Relaxed structures: BaOsF6

In BaOsF6, every Ba atom was replaced by Sr or Pb. Each began in the structure of BaOsF6, and the atoms and the lattice relaxed within its symmetry.

BaOsF6 (R-3), spin-polarized, relaxed in PBEsol:
{"group": "R-3", "cell": {"a": 7.428, "c": 7.202}, "sites": [["Ba", "3a", 0, 0, 0], ["F", "18f", 0.0811, 0.846, 0.6659], ["Os", "3b", 0, 0, 0.5]]}

BaOsF6 (R-3), spin-polarized, relaxed in HISS:
{"group": "R-3", "cell": {"a": 7.503, "c": 7.27}, "sites": [["Ba", "3a", 0, 0, 0], ["F", "18f", 0.091, 0.8558, 0.6607], ["Os", "3b", 0, 0, 0.5]]}

BaOsF6 (R-3), spin-polarized, relaxed in HSE06:
{"group": "R-3", "cell": {"a": 7.569, "c": 7.284}, "sites": [["Ba", "3a", 0, 0, 0], ["F", "18f", 0.0977, 0.5638, 0.3272], ["Os", "3b", 0, 0, 0.5]]}

SrOsF6 (R-3), spin-polarized, unstable to distortion according to a learned potential, relaxed in PBEsol:
{"group": "R-3", "cell": {"a": 7.151, "c": 7.009}, "sites": [["F", "18f", 0.0723, 0.835, 0.6754], ["Os", "3b", 0, 0, 0.5], ["Sr", "3a", 0, 0, 0]]}

SrOsF6 (R-3), spin-polarized, unstable to distortion according to a learned potential, relaxed in r2SCAN:
{"group": "R-3", "cell": {"a": 7.175, "c": 6.982}, "sites": [["F", "18f", 0.0708, 0.831, 0.6723], ["Os", "3b", 0, 0, 0.5], ["Sr", "3a", 0, 0, 0]]}

SrOsF6 (R-3), spin-polarized, unstable to distortion according to a learned potential, relaxed in HISS:
{"group": "R-3", "cell": {"a": 7.219, "c": 7.062}, "sites": [["F", "18f", 0.0822, 0.8432, 0.6693], ["Os", "3b", 0, 0, 0.5], ["Sr", "3a", 0, 0, 0]]}

SrOsF6 (R-3), spin-polarized, unstable to distortion according to a learned potential, relaxed in HSE06:
{"group": "R-3", "cell": {"a": 7.28, "c": 7.079}, "sites": [["F", "18f", 0.0863, 0.8476, 0.6693], ["Os", "3b", 0, 0, 0.5], ["Sr", "3a", 0, 0, 0]]}

PbOsF6 (R-3), spin-polarized, unstable to distortion according to a learned potential, relaxed in PBEsol (doubtful):
{"group": "R-3", "cell": {"a": 7.215, "c": 7.09}, "sites": [["F", "18f", 0.0742, 0.8396, 0.6745], ["Os", "3b", 0, 0, 0.5], ["Pb", "3a", 0, 0, 0]]}

PbOsF6 (R-3), spin-polarized, unstable to distortion according to a learned potential, relaxed in r2SCAN:
{"group": "R-3", "cell": {"a": 7.225, "c": 7.063}, "sites": [["F", "18f", 0.0696, 0.8317, 0.6706], ["Os", "3b", 0, 0, 0.5], ["Pb", "3a", 0, 0, 0]]}

PbOsF6 (R-3), spin-polarized, unstable to distortion according to a learned potential, relaxed in HISS:
{"group": "R-3", "cell": {"a": 7.278, "c": 7.137}, "sites": [["F", "18f", 0.0831, 0.8455, 0.6673], ["Os", "3b", 0, 0, 0.5], ["Pb", "3a", 0, 0, 0]]}

PbOsF6 (R-3), spin-polarized, unstable to distortion according to a learned potential, relaxed in HSE06:
{"group": "R-3", "cell": {"a": 7.347, "c": 7.159}, "sites": [["F", "18f", 0.0894, 0.8524, 0.6676], ["Os", "3b", 0, 0, 0.5], ["Pb", "3a", 0, 0, 0]]}

SrOsF6 (R-3), held on the lattice of BaOsF6, spin-polarized, relaxed in PBEsol (doubtful: the cells may differ in a second way, such as a distortion that only some of them made, so their differences needn't come from the stated change):
{"group": "R-3", "cell": {"a": 7.426, "c": 7.202}, "sites": [["F", "18f", 0.0975, 0.5489, 0.3371], ["Os", "3b", 0, 0, 0.5], ["Sr", "3a", 0, 0, 0]]}

SrOsF6 (R-3), held on the lattice of BaOsF6, spin-polarized, relaxed in r2SCAN (doubtful: the cells may differ in a second way, such as a distortion that only some of them made, so their differences needn't come from the stated change):
{"group": "R-3", "cell": {"a": 7.444, "c": 7.173}, "sites": [["F", "18f", 0.094, 0.5468, 0.3338], ["Os", "3b", 0, 0, 0.5], ["Sr", "3a", 0, 0, 0]]}

SrOsF6 (started in R-3), held on the lattice of BaOsF6, spin-polarized, relaxed in HISS (doubtful: the cells may differ in a second way, such as a distortion that only some of them made, so their differences needn't come from the stated change):
{"group": "R-3m", "cell": {"a": 7.501, "c": 7.267}, "sites": [["F", "18h", 0.0979, 0.5489, 0.3309], ["Os", "3b", 0, 0, 0.5], ["Sr", "3a", 0, 0, 0]]}

SrOsF6 (R-3), held on the lattice of BaOsF6, spin-polarized, relaxed in HSE06 (doubtful: the cells may differ in a second way, such as a distortion that only some of them made, so their differences needn't come from the stated change):
{"group": "R-3", "cell": {"a": 7.57, "c": 7.284}, "sites": [["F", "18f", 0.0995, 0.5499, 0.3316], ["Os", "3b", 0, 0, 0.5], ["Sr", "3a", 0, 0, 0]]}
